Relaxed structures: CuInS2

In CuInS2, a fraction x of the In atoms was replaced by Fe. Every composition used one cell of 12 atoms with 3 of these sites, and the atoms and the lattice relaxed.

CuFeS2 (C2), relaxed in PBEsol:
{"group": "C2", "cell": {"a": 5.074, "b": 5.05, "c": 4.936, "beta": 90.23}, "sites": [["Cu", "2a", 0, 0.9983, 0], ["Fe", "2b", 0, 0.5005, 0.5], ["S", "4c", 0.2492, 0.2506, 0.2721]]}
